Relaxed structures: Sr2TiRuO6

Hydrostatic pressure was applied to Sr2TiRuO6. The atoms and the lattice relaxed at each pressure.

Sr2TiRuO6 (P4/mmm), at 1.5 GPa, spin-polarized, relaxed in r2SCAN (VASP):
{"group": "P4/mmm", "cell": {"a": 3.912, "c": 7.847}, "sites": [["O", "2e", 0, 0.5, 0.5], ["O", "2f", 0, 0.5, 0], ["O", "2h", 0.5, 0.5, 0.2466], ["Ru", "1d", 0.5, 0.5, 0.5], ["Sr", "2g", 0, 0, 0.2468], ["Ti", "1c", 0.5, 0.5, 0]]}

Sr2TiRuO6 (P4/mmm), at 1.5 GPa, spin-polarized, relaxed in PBEsol (VASP) (doubtful):
{"group": "P4/mmm", "cell": {"a": 3.874, "c": 7.82}, "sites": [["O", "2e", 0, 0.5, 0.5], ["O", "2f", 0, 0.5, 0], ["O", "2h", 0.5, 0.5, 0.2464], ["Ru", "1d", 0.5, 0.5, 0.5], ["Sr", "2g", 0, 0, 0.2457], ["Ti", "1c", 0.5, 0.5, 0]]}

Sr2TiRuO6 (P4/mmm), at 3 GPa, spin-polarized, relaxed in r2SCAN (VASP):
{"group": "P4/mmm", "cell": {"a": 3.902, "c": 7.826}, "sites": [["O", "2e", 0, 0.5, 0.5], ["O", "2f", 0, 0.5, 0], ["O", "2h", 0.5, 0.5, 0.2466], ["Ru", "1d", 0.5, 0.5, 0.5], ["Sr", "2g", 0, 0, 0.2468], ["Ti", "1c", 0.5, 0.5, 0]]}

Sr2TiRuO6 (P4/mmm), at 3 GPa, spin-polarized, relaxed in PBEsol (VASP) (doubtful):
{"group": "P4/mmm", "cell": {"a": 3.864, "c": 7.8}, "sites": [["O", "2e", 0, 0.5, 0.5], ["O", "2f", 0, 0.5, 0], ["O", "2h", 0.5, 0.5, 0.2464], ["Ru", "1d", 0.5, 0.5, 0.5], ["Sr", "2g", 0, 0, 0.2457], ["Ti", "1c", 0.5, 0.5, 0]]}

Sr2TiRuO6 (P4/mmm), at 4.5 GPa, spin-polarized, relaxed in r2SCAN (VASP):
{"group": "P4/mmm", "cell": {"a": 3.893, "c": 7.806}, "sites": [["O", "2e", 0, 0.5, 0.5], ["O", "2f", 0, 0.5, 0], ["O", "2h", 0.5, 0.5, 0.2466], ["Ru", "1d", 0.5, 0.5, 0.5], ["Sr", "2g", 0, 0, 0.2468], ["Ti", "1c", 0.5, 0.5, 0]]}

Sr2TiRuO6 (P4/mmm), at 4.5 GPa, spin-polarized, relaxed in PBEsol (VASP) (doubtful):
{"group": "P4/mmm", "cell": {"a": 3.855, "c": 7.781}, "sites": [["O", "2e", 0, 0.5, 0.5], ["O", "2f", 0, 0.5, 0], ["O", "2h", 0.5, 0.5, 0.2464], ["Ru", "1d", 0.5, 0.5, 0.5], ["Sr", "2g", 0, 0, 0.2457], ["Ti", "1c", 0.5, 0.5, 0]]}
